Relaxed structures: Ta2Mo

In Ta2Mo, one Ta atom in 24 (next to 6 Mo and 2 Ta) was replaced by Zr, Nb or W. All runs used one cell of 36 atoms, in which the atoms and the lattice relaxed.

Ta2Mo (P-3m1), relaxed in r2SCAN:
{"group": "P-3m1", "cell": {"a": 4.614, "c": 5.566}, "sites": [["Mo", "2d", "1/3", "2/3", 0.6719], ["Ta", "1a", 0, 0, 0], ["Ta", "1b", 0, 0, 0.5], ["Ta", "2d", "1/3", "2/3", 0.1747]]}

Ta2Mo (P-3m1), relaxed in r2SCAN+SOC:
{"group": "P-3m1", "cell": {"a": 4.601, "c": 5.593}, "sites": [["Mo", "2d", "1/3", "2/3", 0.672], ["Ta", "1a", 0, 0, 0], ["Ta", "1b", 0, 0, 0.5], ["Ta", "2d", "1/3", "2/3", 0.175]]}

Ta2Mo (P-3m1), relaxed in HSE06:
{"group": "P-3m1", "cell": {"a": 4.614, "c": 5.551}, "sites": [["Mo", "2d", "1/3", "2/3", 0.6735], ["Ta", "1a", 0, 0, 0], ["Ta", "1b", 0, 0, 0.5], ["Ta", "2d", "1/3", "2/3", 0.1764]]}

Ta2Mo (P-3m1), relaxed in HSE12:
{"group": "P-3m1", "cell": {"a": 4.611, "c": 5.557}, "sites": [["Mo", "2d", "1/3", "2/3", 0.6743], ["Ta", "1a", 0, 0, 0], ["Ta", "1b", 0, 0, 0.5], ["Ta", "2d", "1/3", "2/3", 0.1771]]}

Zr substituting for Ta (next to 6 Mo and 2 Ta) in Ta2Mo (P-3m1), 1 in 24, relaxed in r2SCAN:
{"group": "P-31m", "cell": {"a": 7.998, "c": 11.184}, "sites": [["Mo", "6k", 0, 0.334, 0.5854], ["Mo", "6k", 0, 0.3372, 0.0877], ["Ta", "1b", 0, 0, 0.5], ["Ta", "2c", "1/3", "2/3", 0], ["Ta", "2d", "1/3", "2/3", 0.5], ["Ta", "2e", 0, 0, 0.2551], ["Ta", "4h", "1/3", "2/3", 0.2507], ["Ta", "6k", 0, 0.3339, 0.8363], ["Ta", "6k", 0, 0.3342, 0.338], ["Zr", "1a", 0, 0, 0]]}

Zr substituting for Ta (next to 6 Mo and 2 Ta) in Ta2Mo (P-3m1), 1 in 24, relaxed in PBEsol:
{"group": "P-31m", "cell": {"a": 7.929, "c": 11.132}, "sites": [["Mo", "6k", 0, 0.3337, 0.5846], ["Mo", "6k", 0, 0.3369, 0.0866], ["Ta", "1b", 0, 0, 0.5], ["Ta", "2c", "1/3", "2/3", 0], ["Ta", "2d", "1/3", "2/3", 0.5], ["Ta", "2e", 0, 0, 0.254], ["Ta", "4h", "1/3", "2/3", 0.2507], ["Ta", "6k", 0, 0.334, 0.8359], ["Ta", "6k", 0, 0.334, 0.3374], ["Zr", "1a", 0, 0, 0]]}

Zr substituting for Ta (next to 6 Mo and 2 Ta) in Ta2Mo (P-3m1), 1 in 24, relaxed in r2SCAN+SOC:
{"group": "P-31m", "cell": {"a": 7.979, "c": 11.226}, "sites": [["Mo", "6k", 0, 0.3339, 0.5855], ["Mo", "6k", 0, 0.3374, 0.0878], ["Ta", "1b", 0, 0, 0.5], ["Ta", "2c", "1/3", "2/3", 0], ["Ta", "2d", "1/3", "2/3", 0.5], ["Ta", "2e", 0, 0, 0.2545], ["Ta", "4h", "1/3", "2/3", 0.2506], ["Ta", "6k", 0, 0.334, 0.8365], ["Ta", "6k", 0, 0.3341, 0.3382], ["Zr", "1a", 0, 0, 0]]}

Zr substituting for Ta (next to 6 Mo and 2 Ta) in Ta2Mo (P-3m1), 1 in 24, relaxed in HSE06:
{"group": "P-31m", "cell": {"a": 8.005, "c": 11.132}, "sites": [["Mo", "6k", 0, 0.3344, 0.5863], ["Mo", "6k", 0, 0.3371, 0.0886], ["Ta", "1b", 0, 0, 0.5], ["Ta", "2c", "1/3", "2/3", 0], ["Ta", "2d", "1/3", "2/3", 0.5], ["Ta", "2e", 0, 0, 0.2563], ["Ta", "4h", "1/3", "2/3", 0.2501], ["Ta", "6k", 0, 0.3334, 0.8374], ["Ta", "6k", 0, 0.3345, 0.3388], ["Zr", "1a", 0, 0, 0]]}

Nb substituting for Ta (next to 6 Mo and 2 Ta) in Ta2Mo (P-3m1), 1 in 24, relaxed in r2SCAN:
{"group": "P-31m", "cell": {"a": 8.0, "c": 11.11}, "sites": [["Mo", "6k", 0, 0.3331, 0.586], ["Mo", "6k", 0, 0.3335, 0.0859], ["Nb", "1a", 0, 0, 0], ["Ta", "1b", 0, 0, 0.5], ["Ta", "2c", "1/3", "2/3", 0], ["Ta", "2d", "1/3", "2/3", 0.5], ["Ta", "2e", 0, 0, 0.2478], ["Ta", "4h", "1/3", "2/3", 0.2505], ["Ta", "6k", 0, 0.3329, 0.3373], ["Ta", "6k", 0, 0.3347, 0.837]]}

Nb substituting for Ta (next to 6 Mo and 2 Ta) in Ta2Mo (P-3m1), 1 in 24, relaxed in PBEsol:
{"group": "P-31m", "cell": {"a": 7.923, "c": 11.086}, "sites": [["Mo", "6k", 0, 0.3331, 0.585], ["Mo", "6k", 0, 0.3333, 0.085], ["Nb", "1a", 0, 0, 0], ["Ta", "1b", 0, 0, 0.5], ["Ta", "2c", "1/3", "2/3", 0], ["Ta", "2d", "1/3", "2/3", 0.5], ["Ta", "2e", 0, 0, 0.2485], ["Ta", "4h", "1/3", "2/3", 0.2503], ["Ta", "6k", 0, 0.333, 0.3367], ["Ta", "6k", 0, 0.3344, 0.8365]]}

Nb substituting for Ta (next to 6 Mo and 2 Ta) in Ta2Mo (P-3m1), 1 in 24, relaxed in r2SCAN+SOC:
{"group": "P-31m", "cell": {"a": 7.979, "c": 11.159}, "sites": [["Mo", "6k", 0, 0.3331, 0.586], ["Mo", "6k", 0, 0.3335, 0.086], ["Nb", "1a", 0, 0, 0], ["Ta", "1b", 0, 0, 0.5], ["Ta", "2c", "1/3", "2/3", 0], ["Ta", "2d", "1/3", "2/3", 0.5], ["Ta", "2e", 0, 0, 0.2478], ["Ta", "4h", "1/3", "2/3", 0.2504], ["Ta", "6k", 0, 0.3329, 0.3375], ["Ta", "6k", 0, 0.3349, 0.8371]]}

Nb substituting for Ta (next to 6 Mo and 2 Ta) in Ta2Mo (P-3m1), 1 in 24, relaxed in HSE06:
{"group": "P-31m", "cell": {"a": 8.008, "c": 11.05}, "sites": [["Mo", "6k", 0, 0.3327, 0.5869], ["Mo", "6k", 0, 0.3336, 0.0868], ["Nb", "1a", 0, 0, 0], ["Ta", "1b", 0, 0, 0.5], ["Ta", "2c", "1/3", "2/3", 0], ["Ta", "2d", "1/3", "2/3", 0.5], ["Ta", "2e", 0, 0, 0.2455], ["Ta", "4h", "1/3", "2/3", 0.2508], ["Ta", "6k", 0, 0.3325, 0.3381], ["Ta", "6k", 0, 0.3352, 0.838]]}

W substituting for Ta (next to 6 Mo and 2 Ta) in Ta2Mo (P-3m1), 1 in 24, relaxed in r2SCAN:
{"group": "P-31m", "cell": {"a": 7.99, "c": 11.094}, "sites": [["Mo", "6k", 0, 0.331, 0.0848], ["Mo", "6k", 0, 0.3327, 0.5863], ["Ta", "1b", 0, 0, 0.5], ["Ta", "2c", "1/3", "2/3", 0], ["Ta", "2d", "1/3", "2/3", 0.5], ["Ta", "2e", 0, 0, 0.245], ["Ta", "4h", "1/3", "2/3", 0.2498], ["Ta", "6k", 0, 0.3327, 0.3368], ["Ta", "6k", 0, 0.334, 0.8375], ["W", "1a", 0, 0, 0]]}

W substituting for Ta (next to 6 Mo and 2 Ta) in Ta2Mo (P-3m1), 1 in 24, relaxed in PBEsol:
{"group": "P-31m", "cell": {"a": 7.918, "c": 11.061}, "sites": [["Mo", "6k", 0, 0.3311, 0.0841], ["Mo", "6k", 0, 0.3329, 0.5854], ["Ta", "1b", 0, 0, 0.5], ["Ta", "2c", "1/3", "2/3", 0], ["Ta", "2d", "1/3", "2/3", 0.5], ["Ta", "2e", 0, 0, 0.2462], ["Ta", "4h", "1/3", "2/3", 0.2498], ["Ta", "6k", 0, 0.3329, 0.3364], ["Ta", "6k", 0, 0.3336, 0.837], ["W", "1a", 0, 0, 0]]}

W substituting for Ta (next to 6 Mo and 2 Ta) in Ta2Mo (P-3m1), 1 in 24, relaxed in r2SCAN+SOC:
{"group": "P-31m", "cell": {"a": 7.973, "c": 11.133}, "sites": [["Mo", "6k", 0, 0.331, 0.0849], ["Mo", "6k", 0, 0.3327, 0.5863], ["Ta", "1b", 0, 0, 0.5], ["Ta", "2c", "1/3", "2/3", 0], ["Ta", "2d", "1/3", "2/3", 0.5], ["Ta", "2e", 0, 0, 0.2452], ["Ta", "4h", "1/3", "2/3", 0.2498], ["Ta", "6k", 0, 0.3327, 0.337], ["Ta", "6k", 0, 0.3341, 0.8376], ["W", "1a", 0, 0, 0]]}

W substituting for Ta (next to 6 Mo and 2 Ta) in Ta2Mo (P-3m1), 1 in 24, relaxed in HSE06:
{"group": "P-31m", "cell": {"a": 7.989, "c": 11.058}, "sites": [["Mo", "6k", 0, 0.3309, 0.0854], ["Mo", "6k", 0, 0.3323, 0.5872], ["Ta", "1b", 0, 0, 0.5], ["Ta", "2c", "1/3", "2/3", 0], ["Ta", "2d", "1/3", "2/3", 0.5], ["Ta", "2e", 0, 0, 0.243], ["Ta", "4h", "1/3", "2/3", 0.2498], ["Ta", "6k", 0, 0.3324, 0.3376], ["Ta", "6k", 0, 0.3344, 0.8382], ["W", "1a", 0, 0, 0]]}

W substituting for Ta (next to 6 Mo and 2 Ta) in Ta2Mo (P-3m1), 1 in 24, relaxed in HSE12:
{"group": "P-31m", "cell": {"a": 7.99, "c": 11.055}, "sites": [["Mo", "6k", 0, 0.3309, 0.0858], ["Mo", "6k", 0, 0.3321, 0.5876], ["Ta", "1b", 0, 0, 0.5], ["Ta", "2c", "1/3", "2/3", 0], ["Ta", "2d", "1/3", "2/3", 0.5], ["Ta", "2e", 0, 0, 0.2417], ["Ta", "4h", "1/3", "2/3", 0.2498], ["Ta", "6k", 0, 0.3322, 0.3379], ["Ta", "6k", 0, 0.3347, 0.8385], ["W", "1a", 0, 0, 0]]}
